Relaxed structures: HgZnTe2

In HgZnTe2, every Hg atom was replaced by Mg, Cd or Pb. Each began in the structure of HgZnTe2, and the atoms and the lattice relaxed within its symmetry.

HgZnTe2 (P-4m2), relaxed in PBEsol+U (VASP):
{"group": "P-4m2", "cell": {"a": 4.433, "c": 6.293}, "sites": [["Hg", "1d", 0, 0, 0.5], ["Te", "2g", 0, 0.5, 0.7727], ["Zn", "1b", 0.5, 0.5, 0]]}

MgZnTe2 (P-4m2), relaxed in PBE (CP2K):
{"group": "P-4m2", "cell": {"a": 4.494, "c": 6.402}, "sites": [["Mg", "1d", 0, 0, 0.5], ["Te", "2g", 0, 0.5, 0.7654], ["Zn", "1b", 0.5, 0.5, 0]]}

PbZnTe2 (P-4m2), unstable to distortion according to a learned potential, relaxed in PBEsol+U (VASP):
{"group": "P-4m2", "cell": {"a": 4.482, "c": 7.132}, "sites": [["Pb", "1d", 0, 0, 0.5], ["Te", "2g", 0, 0.5, 0.8021], ["Zn", "1b", 0.5, 0.5, 0]]}

PbZnTe2 (P-4m2), unstable to distortion according to a learned potential, relaxed in PBE (CP2K):
{"group": "P-4m2", "cell": {"a": 4.603, "c": 7.259}, "sites": [["Pb", "1d", 0, 0, 0.5], ["Te", "2g", 0, 0.5, 0.8003], ["Zn", "1b", 0.5, 0.5, 0]]}

CdZnTe2 (P-4m2), held on the lattice of HgZnTe2, relaxed in r2SCAN (VASP):
{"group": "P-4m2", "cell": {"a": 4.471, "c": 6.379}, "sites": [["Cd", "1d", 0, 0, 0.5], ["Te", "2g", 0, 0.5, 0.7704], ["Zn", "1b", 0.5, 0.5, 0]]}

CdZnTe2 (P-4m2), held on the lattice of HgZnTe2, relaxed in PBE (CP2K):
{"group": "P-4m2", "cell": {"a": 4.537, "c": 6.48}, "sites": [["Cd", "1d", 0, 0, 0.5], ["Te", "2g", 0, 0.5, 0.7692], ["Zn", "1b", 0.5, 0.5, 0]]}
